Relaxed structures: NbCo3

Films of NbCo3 with (0001) faces were cut to different thicknesses. Each has the bulk's composition, and bare surfaces. The in-plane lattice was held at the bulk's, and all atoms relaxed.

The (0001) surface of NbCo3 (R-3m), 8.2 Å film, spin-polarized, relaxed in PBEsol:
16
Lattice="5.0921 0 0 -2.5461 4.4099 0 0 0 19.1647" pbc="T T F"
Co 0 1.456 6.518
Co -1.286 3.682 6.518
Co 1.286 3.682 6.518
Nb 2.546 1.47 6.583
Co 1.224 0.707 8.526
Co 3.868 0.707 8.526
Co 2.546 2.996 8.526
Nb 0 2.94 8.565
Co 0 1.413 10.639
Nb 2.546 1.47 10.6
Co -1.322 3.703 10.639
Co 1.322 3.703 10.639
Co 1.261 0.728 12.647
Co 3.832 0.728 12.647
Nb 0 2.94 12.581
Co 2.546 2.954 12.647

The (0001) surface of NbCo3 (R-3m), 8.2 Å film, spin-polarized, relaxed in r2SCAN:
16
Lattice="5.1103 0 0 -2.5551 4.4256 0 0 0 19.1647" pbc="T T F"
Co 0 1.446 6.471
Nb 2.555 1.475 6.516
Co -1.303 3.702 6.471
Co 1.303 3.702 6.471
Co 1.225 0.707 8.499
Co 3.885 0.707 8.499
Co 2.555 3.011 8.499
Nb 0 2.95 8.575
Nb 2.555 1.475 10.589
Co 0 1.415 10.665
Co -1.33 3.718 10.665
Co 1.33 3.718 10.665
Nb 0 2.95 12.649
Co 1.253 0.723 12.693
Co 3.858 0.723 12.693
Co 2.555 2.979 12.693

The (0001) surface of NbCo3 (R-3m), 14.4 Å film, spin-polarized, relaxed in PBEsol:
28
Lattice="5.0921 0 0 -2.5461 4.4099 0 0 0 25.3295" pbc="T T F"
Co 0 1.456 6.524
Co -1.285 3.682 6.524
Co 1.285 3.682 6.524
Nb 2.546 1.47 6.573
Co 1.22 0.704 8.516
Co 3.872 0.704 8.516
Co 2.546 3.002 8.516
Nb 0 2.94 8.611
Co 0 1.385 10.62
Nb 2.546 1.47 10.568
Co -1.347 3.718 10.62
Co 1.347 3.718 10.62
Co 1.273 0.735 12.665
Co 3.819 0.735 12.665
Nb 0 2.94 12.665
Co 2.546 2.94 12.665
Co 2.546 0.085 14.709
Co 1.347 2.162 14.709
Co 3.745 2.162 14.709
Nb 0 0 14.762
Nb 0 2.94 16.719
Co 1.326 0.766 16.813
Co 3.766 0.766 16.813
Co 2.546 2.878 16.813
Nb 0 0 18.756
Co 2.546 0.014 18.806
Co 1.285 2.198 18.806
Co 3.807 2.198 18.806

The (0001) surface of NbCo3 (R-3m), 14.4 Å film, spin-polarized, relaxed in r2SCAN (doubtful):
28
Lattice="5.1103 0 0 -2.5551 4.4256 0 0 0 25.3295" pbc="T T F"
Co 0 1.458 6.434
Co -1.293 3.697 6.434
Co 1.293 3.697 6.434
Nb 2.555 1.475 6.47
Co 1.231 0.711 8.446
Co 3.879 0.711 8.446
Co 2.555 3.004 8.446
Nb 0 2.95 8.609
Nb 2.555 1.475 10.546
Co 0 1.399 10.588
Co -1.343 3.726 10.588
Co 1.343 3.726 10.588
Co 1.278 0.738 12.665
Co 3.833 0.738 12.665
Nb 0 2.95 12.665
Co 2.555 2.95 12.665
Co 2.555 0.076 14.741
Co 1.343 2.175 14.741
Co 3.767 2.175 14.741
Nb 0 0 14.783
Nb 0 2.95 16.721
Co 1.324 0.764 16.883
Co 3.786 0.764 16.883
Co 2.555 2.897 16.883
Nb 0 0 18.86
Co 2.555 0.018 18.895
Co 1.293 2.204 18.895
Co 3.817 2.204 18.895

The (0001) surface of NbCo3 (R-3m), 20.5 Å film, spin-polarized, relaxed in PBEsol:
40
Lattice="5.0921 0 0 -2.5461 4.4099 0 0 0 31.4942" pbc="T T F"
Co 0 1.454 6.516
Co -1.287 3.683 6.516
Co 1.287 3.683 6.516
Nb 2.546 1.47 6.57
Co 1.222 0.706 8.51
Co 3.87 0.706 8.51
Co 2.546 2.999 8.51
Nb 0 2.94 8.612
Co 0 1.388 10.614
Nb 2.546 1.47 10.578
Co -1.344 3.716 10.614
Co 1.344 3.716 10.614
Co 1.27 0.733 12.667
Co 3.823 0.733 12.667
Nb 0 2.94 12.652
Co 2.546 2.944 12.667
Co 2.546 0.084 14.702
Co 1.346 2.163 14.702
Co 3.746 2.163 14.702
Nb 0 0 14.795
Nb 0 2.94 16.699
Co 1.346 0.777 16.792
Co 3.746 0.777 16.792
Co 2.546 2.856 16.792
Nb 0 0 18.843
Co -1.27 2.207 18.827
Co 1.27 2.207 18.827
Co 0 4.406 18.827
Nb 2.546 1.47 20.916
Co 0 1.552 20.88
Co -1.202 3.634 20.88
Co 1.202 3.634 20.88
Nb 0 0 22.882
Co -1.222 2.234 22.984
Co 1.222 2.234 22.984
Co 0 4.351 22.984
Nb 2.546 1.47 24.924
Co 0 1.486 24.979
Co -1.259 3.667 24.979
Co 1.259 3.667 24.979

The (0001) surface of NbCo3 (R-3m), 20.5 Å film, spin-polarized, relaxed in r2SCAN (doubtful):
40
Lattice="5.1103 0 0 -2.5551 4.4256 0 0 0 31.4942" pbc="T T F"
Co 0 1.457 6.386
Nb 2.555 1.475 6.42
Co -1.293 3.697 6.386
Co 1.293 3.697 6.386
Co 1.23 0.71 8.396
Co 3.88 0.71 8.396
Co 2.555 3.005 8.396
Nb 0 2.95 8.563
Co 0 1.398 10.542
Nb 2.555 1.475 10.509
Co -1.345 3.727 10.542
Co 1.345 3.727 10.542
Co 1.273 0.735 12.611
Co 3.838 0.735 12.611
Nb 0 2.95 12.633
Co 2.555 2.956 12.611
Co 2.555 0.075 14.693
Co 1.343 2.175 14.693
Co 3.767 2.175 14.693
Nb 0 0 14.785
Nb 0 2.95 16.709
Co 1.343 0.775 16.801
Co 3.767 0.775 16.801
Co 2.555 2.875 16.801
Nb 0 0 18.861
Co -1.273 2.216 18.884
Co 1.273 2.216 18.884
Co 0 4.42 18.884
Nb 2.555 1.475 20.985
Co 0 1.553 20.952
Co -1.211 3.649 20.952
Co 1.211 3.649 20.952
Nb 0 0 22.931
Co -1.23 2.24 23.098
Co 1.23 2.24 23.098
Co 0 4.371 23.098
Co 0 1.493 25.108
Nb 2.555 1.475 25.074
Co -1.262 3.679 25.108
Co 1.262 3.679 25.108
